Relaxed structures: Ba2In5Ga3

One point defect at a time was put into Ba2In5Ga3: Ga vacancy (4-fold site); Ga interstitial. The perfect cell has 30 atoms. Its lattice was held, and the atoms relaxed.

A neutral Ga vacancy (4-fold site) in Ba2In5Ga3 (P-4m2), 30-atom cell, relaxed in r2SCAN:
{"group": "C222", "cell": {"a": 6.826, "b": 20.478, "c": 11.682}, "sites": [["Ba", "4k", 0.25, 0.25, 0.7362], ["Ba", "8l", 0.248, 0.0834, 0.2672], ["Ga", "4h", 0, 0.328, 0.5], ["Ga", "4k", 0.25, 0.25, 0.3826], ["Ga", "8l", 0.2224, 0.4088, 0.6178], ["In", "2a", 0, 0, 0], ["In", "2b", 0, 0.5, 0], ["In", "2c", 0, 0.5, 0.5], ["In", "4g", 0, 0.1665, 0], ["In", "4g", 0, 0.333, 0], ["In", "4h", 0, 0.1626, 0.5], ["In", "4k", 0.25, 0.25, 0.1493], ["In", "8l", 0.2488, 0.4163, 0.8502]]}

A neutral Ga vacancy (4-fold site) in Ba2In5Ga3 (P-4m2), 30-atom cell, relaxed in PBEsol:
{"group": "C222", "cell": {"a": 6.742, "b": 20.225, "c": 11.583}, "sites": [["Ba", "4k", 0.25, 0.25, 0.7357], ["Ba", "8l", 0.249, 0.0836, 0.2668], ["Ga", "4h", 0, 0.3288, 0.5], ["Ga", "4k", 0.25, 0.25, 0.3823], ["Ga", "8l", 0.2266, 0.4102, 0.6174], ["In", "2a", 0, 0, 0], ["In", "2b", 0, 0.5, 0], ["In", "2c", 0, 0.5, 0.5], ["In", "4g", 0, 0.1663, 0], ["In", "4g", 0, 0.3333, 0], ["In", "4h", 0, 0.1629, 0.5], ["In", "4k", 0.25, 0.25, 0.1498], ["In", "8l", 0.2498, 0.4165, 0.8491]]}

A neutral Ga interstitial in Ba2In5Ga3 (P-4m2), 30-atom cell, relaxed in r2SCAN (doubtful: the result may have an error that comes from the set-up or the analysis):
31
Lattice="4.8267 4.8267 0 9.6535 -4.8267 0 0 0 -11.6816" pbc="T T T"
In 7.314 0.082 -10.07
In 2.367 0.165 -10.07
In 12.08 0.124 -9.958
Ba 4.807 -2.222 -8.855
Ba 4.874 2.469 -8.855
Ba 9.667 -2.29 -8.385
Ga 2.517 0.074 -7.357
Ga 7.163 0.174 -7.357
Ga 12.08 0.124 -7.23
Ga 9.614 0.68 -6.13
Ga 4.893 4.394 -6.13
In 7.008 -2.203 -5.957
In 2.673 2.451 -5.957
Ga 4.84 0.124 -5.889
In 7.254 2.537 -5.877
Ga 10.175 -3.343 -4.684
Ga 9.159 -1.236 -4.684
Ga 4.766 -2.094 -4.427
Ga 4.914 2.341 -4.427
Ba 12.08 0.124 -3.292
Ba 2.587 -0.018 -2.886
Ba 7.094 0.265 -2.886
In 9.667 -2.29 -2.026
In 4.905 -2.361 -1.712
In 4.775 2.608 -1.712
In 9.606 -4.611 -0.077
In 7.362 -2.341 -0.088
In 11.972 -2.239 -0.088
In 9.728 0.032 -0.077
In 4.84 0.124 -0.033
In 7.254 2.537 -0.034

A neutral Ga interstitial in Ba2In5Ga3 (P-4m2), 30-atom cell, relaxed in PBEsol (doubtful: the result may have an error that comes from the set-up or the analysis):
31
Lattice="4.767 4.767 0 9.534 -4.767 0 0 0 -11.5834" pbc="T T T"
In 2.333 0.13 -9.942
In 7.227 0.115 -9.942
In 11.931 0.122 -9.914
Ba 4.783 -2.151 -8.761
Ba 4.778 2.395 -8.761
Ba 9.547 -2.261 -8.434
Ga 2.468 0.123 -7.244
Ga 7.093 0.121 -7.244
Ga 11.931 0.122 -7.216
Ga 9.541 0.745 -6.197
Ga 4.787 4.266 -6.197
Ga 4.78 0.122 -5.875
In 11.937 -2.286 -5.801
In 7.158 -2.237 -5.801
In 7.164 2.506 -5.827
Ga 9.668 -3.444 -4.601
Ga 9.427 -1.079 -4.601
Ga 4.803 -2.059 -4.427
Ga 4.758 2.303 -4.427
Ba 2.519 0.007 -2.958
Ba 11.931 0.122 -2.976
Ba 7.042 0.237 -2.958
In 9.547 -2.261 -2
In 4.821 -2.309 -1.734
In 4.74 2.554 -1.734
In 9.517 -4.583 -0.068
In 7.261 -2.262 -0.088
In 11.833 -2.26 -0.088
In 9.578 0.06 -0.068
In 4.78 0.122 -0.041
In 7.164 2.506 -0.046
